Relaxed structures: In2AlGa2P4As

A uniaxial stress strained In2AlGa2P4As along [100]. Positive strain is tensile. Indices refer to the conventional cell of the ordered crystal (Cm). The atoms and the rest of the lattice relaxed, so that the only stress is the imposed one.

In2AlGa2P4As (Cm), relaxed in HSE06 (VASP):
{"group": "Cm", "cell": {"a": 20.811, "b": 4.008, "c": 5.69, "beta": 105.86}, "sites": [["Al", "2a", 0.201, 0, 0.202], ["As", "2a", 0.5, 0, 0.2358], ["Ga", "2a", 0.2992, 0.5, 0.8], ["Ga", "2a", 0.4999, 0.5, 0.9899], ["In", "2a", 0.1059, 0.5, 0.6093], ["In", "2a", 0.3941, 0, 0.3974], ["P", "2a", 0.1015, 0, 0.8761], ["P", "2a", 0.2077, 0.5, 0.4407], ["P", "2a", 0.2923, 0, 0.0265], ["P", "2a", 0.3986, 0.5, 0.6721]]}

In2AlGa2P4As (Cm), -2.4% uniaxial strain along [100], relaxed in HSE06 (VASP):
{"group": "Cm", "cell": {"a": 20.312, "b": 4.014, "c": 5.737, "beta": 105.56}, "sites": [["Al", "2a", 0.2009, 0, 0.204], ["As", "2a", 0.0002, 0.5, 0.2339], ["Ga", "2a", 0.2988, 0.5, 0.8012], ["Ga", "2a", 0.4997, 0.5, 0.9911], ["In", "2a", 0.1054, 0.5, 0.6109], ["In", "2a", 0.3936, 0, 0.3991], ["P", "2a", 0.1019, 0, 0.8747], ["P", "2a", 0.2081, 0.5, 0.4396], ["P", "2a", 0.2925, 0, 0.025], ["P", "2a", 0.399, 0.5, 0.6706]]}

In2AlGa2P4As (Cm), -2.4% uniaxial strain along [100], relaxed in PBEsol (VASP):
{"group": "Cm", "cell": {"a": 20.245, "b": 4.004, "c": 5.72, "beta": 105.54}, "sites": [["Al", "2a", 0.2992, 0.5, 0.7949], ["As", "2a", 0.4998, 0, 0.7668], ["Ga", "2a", 0.0005, 0, 0.01], ["Ga", "2a", 0.2009, 0, 0.1977], ["In", "2a", 0.1068, 0.5, 0.6015], ["In", "2a", 0.3944, 0, 0.389], ["P", "2a", 0.1011, 0, 0.3294], ["P", "2a", 0.2077, 0.5, 0.9763], ["P", "2a", 0.2913, 0, 0.5591], ["P", "2a", 0.3983, 0.5, 0.1254]]}

In2AlGa2P4As (Cm), -2.4% uniaxial strain along [100], relaxed in r2SCAN (VASP):
{"group": "Cm", "cell": {"a": 20.301, "b": 4.011, "c": 5.736, "beta": 105.55}, "sites": [["Al", "2a", 0.2991, 0.5, 0.7957], ["As", "2a", 0.4998, 0, 0.7668], ["Ga", "2a", 0.0004, 0, 0.0092], ["Ga", "2a", 0.2011, 0, 0.199], ["In", "2a", 0.1065, 0.5, 0.6012], ["In", "2a", 0.3946, 0, 0.389], ["P", "2a", 0.101, 0, 0.3286], ["P", "2a", 0.2077, 0.5, 0.9759], ["P", "2a", 0.2916, 0, 0.5603], ["P", "2a", 0.3981, 0.5, 0.1243]]}

In2AlGa2P4As (Cm), -1.2% uniaxial strain along [100], relaxed in HSE06 (VASP):
{"group": "Cm", "cell": {"a": 20.562, "b": 4.011, "c": 5.714, "beta": 105.72}, "sites": [["Al", "2a", 0.2009, 0, 0.2031], ["As", "2a", 0.0001, 0.5, 0.2348], ["Ga", "2a", 0.299, 0.5, 0.8006], ["Ga", "2a", 0.4998, 0.5, 0.9905], ["In", "2a", 0.1056, 0.5, 0.6101], ["In", "2a", 0.3938, 0, 0.3982], ["P", "2a", 0.1017, 0, 0.8754], ["P", "2a", 0.2079, 0.5, 0.4402], ["P", "2a", 0.2923, 0, 0.0258], ["P", "2a", 0.3988, 0.5, 0.6714]]}

In2AlGa2P4As (Cm), -1.2% uniaxial strain along [100], relaxed in PBEsol (VASP):
{"group": "Cm", "cell": {"a": 20.494, "b": 4.0, "c": 5.695, "beta": 105.7}, "sites": [["Al", "2a", 0.2009, 0, 0.204], ["As", "2a", 0.0001, 0.5, 0.2342], ["Ga", "2a", 0.2993, 0.5, 0.8017], ["Ga", "2a", 0.4996, 0.5, 0.9894], ["In", "2a", 0.1059, 0.5, 0.6102], ["In", "2a", 0.3935, 0, 0.3977], ["P", "2a", 0.1015, 0, 0.8754], ["P", "2a", 0.2084, 0.5, 0.4415], ["P", "2a", 0.2922, 0, 0.0245], ["P", "2a", 0.3987, 0.5, 0.6715]]}

In2AlGa2P4As (Cm), -1.2% uniaxial strain along [100], relaxed in r2SCAN (VASP):
{"group": "Cm", "cell": {"a": 20.551, "b": 4.008, "c": 5.713, "beta": 105.72}, "sites": [["Al", "2a", 0.201, 0, 0.2033], ["As", "2a", 0.0001, 0.5, 0.2341], ["Ga", "2a", 0.2991, 0.5, 0.8006], ["Ga", "2a", 0.4997, 0.5, 0.9902], ["In", "2a", 0.1057, 0.5, 0.6102], ["In", "2a", 0.3937, 0, 0.398], ["P", "2a", 0.1016, 0, 0.8763], ["P", "2a", 0.2082, 0.5, 0.4402], ["P", "2a", 0.2921, 0, 0.0249], ["P", "2a", 0.3988, 0.5, 0.6722]]}

In2AlGa2P4As (Cm), +1.2% uniaxial strain along [100], relaxed in HSE06 (VASP):
{"group": "Cm", "cell": {"a": 20.989, "b": 4.005, "c": 5.666, "beta": 105.28}, "sites": [["Al", "2a", 0.201, 0, 0.201], ["As", "2a", 0.4999, 0, 0.763], ["Ga", "2a", 0.2993, 0.5, 0.7991], ["Ga", "2a", 0.5, 0.5, 0.0105], ["In", "2a", 0.1061, 0.5, 0.6037], ["In", "2a", 0.3943, 0, 0.392], ["P", "2a", 0.1013, 0, 0.3258], ["P", "2a", 0.2075, 0.5, 0.9739], ["P", "2a", 0.2922, 0, 0.5571], ["P", "2a", 0.3984, 0.5, 0.124]]}

In2AlGa2P4As (Cm), +1.2% uniaxial strain along [100], relaxed in PBEsol (VASP):
{"group": "Cm", "cell": {"a": 20.923, "b": 3.994, "c": 5.645, "beta": 105.29}, "sites": [["Al", "2a", 0.2009, 0, 0.2003], ["As", "2a", 0.4999, 0, 0.7635], ["Ga", "2a", 0.2996, 0.5, 0.7989], ["Ga", "2a", 0.4998, 0.5, 0.0113], ["In", "2a", 0.1064, 0.5, 0.604], ["In", "2a", 0.394, 0, 0.3918], ["P", "2a", 0.101, 0, 0.3251], ["P", "2a", 0.2079, 0.5, 0.9736], ["P", "2a", 0.2921, 0, 0.5582], ["P", "2a", 0.3984, 0.5, 0.1235]]}

In2AlGa2P4As (Cm), +1.2% uniaxial strain along [100], relaxed in r2SCAN (VASP):
{"group": "Cm", "cell": {"a": 20.979, "b": 4.003, "c": 5.665, "beta": 105.29}, "sites": [["Al", "2a", 0.201, 0, 0.2009], ["As", "2a", 0.4999, 0, 0.7636], ["Ga", "2a", 0.2993, 0.5, 0.7992], ["Ga", "2a", 0.4999, 0.5, 0.0105], ["In", "2a", 0.1062, 0.5, 0.6038], ["In", "2a", 0.3942, 0, 0.3919], ["P", "2a", 0.1012, 0, 0.3247], ["P", "2a", 0.2078, 0.5, 0.9746], ["P", "2a", 0.292, 0, 0.5577], ["P", "2a", 0.3985, 0.5, 0.1231]]}

In2AlGa2P4As (Cm), +2.4% uniaxial strain along [100], relaxed in HSE06 (VASP):
{"group": "Cm", "cell": {"a": 21.169, "b": 4.003, "c": 5.641, "beta": 104.71}, "sites": [["Al", "2a", 0.201, 0, 0.202], ["As", "2a", 0.4998, 0, 0.7619], ["Ga", "2a", 0, 0, 0.0111], ["Ga", "2a", 0.2994, 0.5, 0.7999], ["In", "2a", 0.1063, 0.5, 0.6048], ["In", "2a", 0.3945, 0, 0.3931], ["P", "2a", 0.1012, 0, 0.3248], ["P", "2a", 0.2073, 0.5, 0.9732], ["P", "2a", 0.2922, 0, 0.5563], ["P", "2a", 0.3983, 0.5, 0.1229]]}

In2AlGa2P4As (Cm), +2.4% uniaxial strain along [100], relaxed in PBEsol (VASP):
{"group": "Cm", "cell": {"a": 21.103, "b": 3.992, "c": 5.619, "beta": 104.71}, "sites": [["Al", "2a", 0.201, 0, 0.2015], ["As", "2a", 0.4998, 0, 0.7623], ["Ga", "2a", 0.2997, 0.5, 0.7997], ["Ga", "2a", 0.4998, 0.5, 0.0119], ["In", "2a", 0.1066, 0.5, 0.6052], ["In", "2a", 0.3942, 0, 0.393], ["P", "2a", 0.1008, 0, 0.324], ["P", "2a", 0.2077, 0.5, 0.9728], ["P", "2a", 0.2921, 0, 0.5573], ["P", "2a", 0.3982, 0.5, 0.1224]]}

In2AlGa2P4As (Cm), +2.4% uniaxial strain along [100], relaxed in r2SCAN (VASP):
{"group": "Cm", "cell": {"a": 21.16, "b": 4.001, "c": 5.64, "beta": 104.72}, "sites": [["Al", "2a", 0.2011, 0, 0.202], ["As", "2a", 0.4998, 0, 0.7624], ["Ga", "2a", 0.2994, 0.5, 0.8], ["Ga", "2a", 0.5, 0.5, 0.0111], ["In", "2a", 0.1064, 0.5, 0.605], ["In", "2a", 0.3943, 0, 0.3929], ["P", "2a", 0.1011, 0, 0.3238], ["P", "2a", 0.2076, 0.5, 0.974], ["P", "2a", 0.292, 0, 0.5568], ["P", "2a", 0.3983, 0.5, 0.122]]}

In2AlGa2P4As (Cm), +2.4% uniaxial strain along [100], other dimensions held, relaxed in HSE06 (VASP):
{"group": "Cm", "cell": {"a": 21.175, "b": 4.008, "c": 5.701, "beta": 104.91}, "sites": [["Al", "2a", 0.2011, 0, 0.202], ["As", "2a", 0.4998, 0, 0.7623], ["Ga", "2a", 0, 0, 0.0109], ["Ga", "2a", 0.2993, 0.5, 0.7998], ["In", "2a", 0.1062, 0.5, 0.6044], ["In", "2a", 0.3945, 0, 0.3928], ["P", "2a", 0.1013, 0, 0.3254], ["P", "2a", 0.2072, 0.5, 0.9729], ["P", "2a", 0.2923, 0, 0.5563], ["P", "2a", 0.3983, 0.5, 0.1233]]}

In2AlGa2P4As (Cm), +2.4% uniaxial strain along [100], other dimensions held, relaxed in PBEsol (VASP):
{"group": "Cm", "cell": {"a": 21.109, "b": 3.997, "c": 5.681, "beta": 104.92}, "sites": [["Al", "2a", 0.2011, 0, 0.2014], ["As", "2a", 0.4998, 0, 0.7628], ["Ga", "2a", 0.2996, 0.5, 0.7996], ["Ga", "2a", 0.4999, 0.5, 0.0118], ["In", "2a", 0.1064, 0.5, 0.6046], ["In", "2a", 0.3943, 0, 0.3927], ["P", "2a", 0.1009, 0, 0.3246], ["P", "2a", 0.2077, 0.5, 0.9725], ["P", "2a", 0.2922, 0, 0.5573], ["P", "2a", 0.3982, 0.5, 0.1228]]}

In2AlGa2P4As (Cm), +2.4% uniaxial strain along [100], other dimensions held, relaxed in r2SCAN (VASP):
{"group": "Cm", "cell": {"a": 21.165, "b": 4.006, "c": 5.699, "beta": 104.92}, "sites": [["Al", "2a", 0.2011, 0, 0.202], ["As", "2a", 0.4998, 0, 0.7629], ["Ga", "2a", 0.2993, 0.5, 0.7998], ["Ga", "2a", 0.5, 0.5, 0.0111], ["In", "2a", 0.1062, 0.5, 0.6045], ["In", "2a", 0.3944, 0, 0.3926], ["P", "2a", 0.1012, 0, 0.3243], ["P", "2a", 0.2075, 0.5, 0.9737], ["P", "2a", 0.2921, 0, 0.5568], ["P", "2a", 0.3983, 0.5, 0.1223]]}
